Nb3TiC4 (Cmmm)

The starting structure is a calculated one from the Alexandria database (agm006009275).

PBEsol: plane-wave DFT, gave the structure
HSE06: hybrid DFT, relaxed for itself

Computing times, on virtual CPUs of a shared AMD EPYC server
Method | k-points | One run
PBEsol | 7×7×12 | 28 s on 1 CPU
r2SCAN | 7×7×12 | 40 s on 1 CPU
HSE06 | 6×6×10 | 55 s on 4 CPUs
One run is the wall time to compute the 8-atom cell from scratch, at fixed geometry with those k-points, plus any analysis of its bands, orbitals and charges, which differs between methods.

The formation energy's elemental references include diamond-cubic C. The resistivity is only the part that phonons cause in a perfect, ordered crystal, by the Boltzmann equation with harmonic phonons and no thermal expansion. In tests, half of 74 compounds measured 1.1 to 2 times r2SCAN's value, or 1.2 to 2.1 times PBEsol's, in part from their defects. A quarter measured more, carbides often several times as much, and a few about a third less than was computed. The mean over directions is the inverse of the mean conductivity, and is near a polycrystal's value. HSE06 tends to make a metal's bands too wide and its moments too large, so a GGA is often nearer to measurement.

The crystal is orthorhombic (Cmmm). Its primitive cell in extended XYZ format, in Å:
8
Lattice="3.1218 -4.4139 0 3.1218 4.4139 0 0 0 3.1212" pbc="T T T"
C 1.533 0 1.561
C 4.711 0 1.561
C 3.122 -2.229 0
C 3.122 2.229 0
Ti 0 0 0
Nb 3.122 0 0
Nb 1.561 2.207 1.561
Nb 1.561 -2.207 1.561

Formation energy (eV/atom): PBEsol gives −0.729, HSE06 gives −0.797
Volume per atom (Å³): PBEsol gives 10.75, HSE06 gives 10.78
Resistivity from phonons at 300 K (mean over directions), in μΩ cm: PBEsol gives 18.0
Bulk modulus (GPa): PBEsol gives 308

It has no band gap in PBEsol. It has none in HSE06 either. r2SCAN in a DFT program disagrees on the resistivity from phonons at 300 K (mean over directions), giving 23.0 μΩ cm.

The measured Young's modulus is 517 GPa (Deillon et al., 2021; on samples of about this composition whose sites are disordered), while PBEsol gives 522 GPa.

At 0 K, PBEsol finds no imaginary vibration in a supercell of 128 atoms.